FePtNiSi3 (Pmm2)

This crystal was built from CoPtNiSi3 (Pmm2; itself made from NiSi2 by substitution) by replacing Co by Fe.

How was it computed?
We optimised the atoms and lattice with plane-wave PBEsol in our DFT code, keeping the symmetry. For comparison we relaxed it with the machine-learned potential PET-OMat-S, r2SCAN (VASP) and mBEEF (VASP).

Computing times, on virtual CPUs of a shared AMD EPYC server
Method | k-points | One run
PBEsol (our DFT code) | 10×10×7 | 46 s on 1 CPU
r2SCAN (VASP) | 10×10×7 | not given
mBEEF (VASP) | 10×10×7 | not given
PET-OMat-S | n/a | under 1 s on 1 CPU
PBEsol+DMFT (w2dynamics) | 10×10×6 | not given
One run is the wall time to compute the 6-atom cell from scratch, at fixed geometry with those k-points, plus any analysis of its bands, orbitals and charges, which differs between methods. DMFT's k-points and times are for primitive cells, which can have fewer atoms, and one run covers its bands and all the iterations of its loop.

PBEsol: This metal's shear constants change too much with the k-mesh or smearing to give. The properties listed below are for a state with no moment on Fe or Ni. mBEEF is a meta-GGA that was fitted to molecules, solids and adsorption together. The density of states is a broadened average over interpolated bands, and can be 20% or more from the value at the Fermi level itself.

Where are the atoms?
The crystal is orthorhombic (Pmm2). Its primitive cell in extended XYZ format, in Å:
6
Lattice="0 0 -3.7731 3.8033 0 0 0 -5.6313 0" pbc="T T T"
Si 1.902 -1.427 0
Si 1.902 -4.226 0
Si 0 -1.416 -1.887
Fe 1.902 -2.698 -1.887
Ni 0 -0.128 0
Pt 0 -4.183 -1.887

What does the calculation predict?
Property | PBEsol | PET-OMat-S | r2SCAN | mBEEF
Formation energy (eV/atom) | −0.358 | −0.290 | −0.190 | −0.196
Volume per atom (Å³) | 13.47 | 13.85 | 13.56 | 13.25
Bulk modulus (GPa) | 192 | 170 | n/a | n/a
Density of states at E_F (states/eV per atom) | 0.66 | n/a | 0.61 | 0.58
Highest phonon at Γ (cm⁻¹) | 381 | 382 | n/a | n/a

It has no band gap in PBEsol. The hybrid HSE06 in our DFT code has no result, as it relaxes the parent to another structure. Dynamical mean-field theory (PBEsol+DMFT in w2dynamics; U = 6.6 eV and J = 0.82 eV on Fe d; U = 8.5 eV and J = 0.93 eV on Ni d) describes the paramagnet at 600 K. Such results depend on U and J. The paramagnet is a Fermi liquid. It has a mass enhancement of 1.3 and no large unscreened d moment.

What is known of its stability?
At 0 K, PBEsol finds no imaginary vibration at the zone centre.